Relaxed structures: TaNO

A uniaxial stress strained TaNO along [001]. Positive strain is tensile. The atoms and the rest of the lattice relaxed, so that the only stress is the imposed one.

TaNO (P21/c), -1.2% uniaxial strain along [001], relaxed in PBE:
{"group": "P2_1/c", "cell": {"a": 5.014, "b": 5.079, "c": 5.159, "beta": 99.65}, "sites": [["N", "4e", 0.4439, 0.7438, 0.9805], ["O", "4e", 0.0632, 0.1717, 0.8443], ["Ta", "4e", 0.2934, 0.0456, 0.2158]]}

TaNO (P21/c), -2.4% uniaxial strain along [001], relaxed in PBE:
{"group": "P2_1/c", "cell": {"a": 5.023, "b": 5.098, "c": 5.096, "beta": 99.56}, "sites": [["N", "4e", 0.4442, 0.7435, 0.9822], ["O", "4e", 0.0645, 0.1676, 0.84], ["Ta", "4e", 0.2931, 0.0451, 0.2155]]}

TaNO (P21/c), -3.6% uniaxial strain along [001], relaxed in PBE:
{"group": "P2_1/c", "cell": {"a": 5.031, "b": 5.118, "c": 5.034, "beta": 99.44}, "sites": [["N", "4e", 0.4446, 0.7432, 0.9839], ["O", "4e", 0.0662, 0.1623, 0.8345], ["Ta", "4e", 0.2926, 0.0442, 0.2152]]}

TaNO (P21/c), -3.6% uniaxial strain along [001], other dimensions held, relaxed in PBE:
{"group": "P2_1/c", "cell": {"a": 4.999, "b": 5.062, "c": 5.034, "beta": 99.37}, "sites": [["N", "4e", 0.4423, 0.7433, 0.9843], ["O", "4e", 0.0663, 0.1625, 0.8344], ["Ta", "4e", 0.2929, 0.0443, 0.2151]]}
